Computed properties of RuCoAg2 (Fm-3m)

RuCoAg2 was derived from RuCoAl2 (Fm-3m; itself made from RuAl by substitution) by replacing Al by Ag.

Method
The geometry is from PBE (VASP, 500 eV cutoff) under symmetry constraints. Single-point runs followed with r2SCAN (VASP). Values from the machine-learned potential SevenNet-l3i5 follow a separate relaxation.

Computing times, on virtual CPUs of a shared server
Method | k-points | One run
PBE (VASP) | 12×12×12 | 3.9 min on 1 CPU
r2SCAN (VASP) | 12×12×12 | 5.9 min on 4 CPUs
SevenNet-l3i5 | n/a | under 1 s on 1 CPU
One run is the wall time to compute the 4-atom cell from scratch, at fixed geometry with those k-points, plus any analysis of its bands, orbitals and charges, which differs between methods.

A machine-learned potential finds that this structure, once disturbed, distorts and gains at least 191 meV per atom. The plasma energy is the unscreened one, from the bands' slopes on the Fermi surface, which was sampled on a fine grid of its own, and not on the k-mesh. It is not the plasmon's energy, which is shifted by transitions between bands. Among metals that have been measured, Drude fits to optical data mostly come within 10% of such values for simple and noble metals. They are up to about 40% lower for transition metals and their compounds, and lower still for strongly correlated ones. Bulk RuCoAg2 was computed with parallel spins. At its relaxed geometry under PBE, one antiparallel start ends about 80 meV per magnetic atom higher, and no other order was tried.

Structure
The crystal is cubic (Fm-3m). Its primitive cell in extended XYZ format, in Å:
4
Lattice="0 3.1372 3.1372 3.1372 0 3.1372 3.1372 3.1372 0" pbc="T T T"
Ag 1.569 1.569 1.569
Ag 4.706 4.706 4.706
Co 0 0 0
Ru 3.137 3.137 3.137

Properties
Formation energy (eV/atom): PBE gives 0.727, SevenNet-l3i5 gives 0.740
Spin moment per atom (μB): PBE gives 0.85, r2SCAN gives 0.96
Volume per atom (Å³): PBE gives 15.44, SevenNet-l3i5 gives 15.42
Drude plasma energy (mean over directions), in eV: PBE gives 5.16

It has no band gap in PBE, and the states at the Fermi level are mainly Co d and Ru d.

Stability
At 0 K, SevenNet-l3i5 finds it unstable against strain. In PBE it is unstable against its elements.